Crystal record: In3Al4P5As2 (Cm)

The starting structure is that of AlP (F-43m), with 2/7 of the P replaced by As and 3/7 of the Al replaced by In in one ordered arrangement.

Method
VASP relaxed the cell in PBE, with PBE PAW potentials (Al, P, As, In_d), a 450 eV cutoff, Gaussian smearing of 0.02 eV. That geometry also served for the hybrid HSE06@PBE (GPAW). A copy was also relaxed with the machine-learned potential PET-MAD-S 1.6+D3(BJ).

Computing times, on virtual CPUs of a shared server
Method | k-points | One run
PBE (VASP) | 7×7×2 | not given
HSE06@PBE (GPAW) | 4×4×1 | 3.3 min on 4 CPUs
PET-MAD-S 1.6+D3(BJ) | n/a | under 1 s on 1 CPU
One run is the wall time to compute the 14-atom cell from scratch, at fixed geometry with those k-points, plus any analysis of its bands, orbitals and charges, which differs between methods.

The formation energy's elemental references include orthorhombic P.

Properties
Method | Band gap (eV) | Formation energy (eV/atom) | Volume per atom (Å³) | Bulk modulus (GPa)
PBE | 1.14 | −0.417 | 23.78 | n/a
HSE06@PBE | 1.85 | n/a | n/a | n/a
PET-MAD-S 1.6+D3(BJ) | n/a | −0.528 | 22.92 | 72

In PBE the gap is nearly direct; the valence edge is mainly As p. The tight-binding model GFN1-xTB has no result, as it failed a test of convergence.

Stability
At 0 K, PET-MAD-S 1.6+D3(BJ) finds no imaginary vibration in a supercell of 56 atoms.

Structure
The crystal is monoclinic, Cm (No. 8), with a = 13.507 Å, b = 4.060 Å, c = 12.201 Å, β = 95.8°. Its sites are Al 2a (0.4314, 0, 0.7060), 2a (0.8665, 0, 0.4238), 2a (0.2841, 0, 0.1581), 2a (0.5693, 0, 0.2766); P 2a (0.5258, 0, 0.8819), 2a (0.9571, 0, 0.6038), 2a (0.3996, 0, 0.3235), 2a (0.8150, 0, 0.0605), 2a (0.1089, 0, 0.1826); As 2a (0.2587, 0, 0.7510), 2a (0.6858, 0, 0.4448); In 2a (0.9930, 0, 0.0005), 2a (0.7137, 0, 0.8709), 2a (0.1411, 0, 0.5659).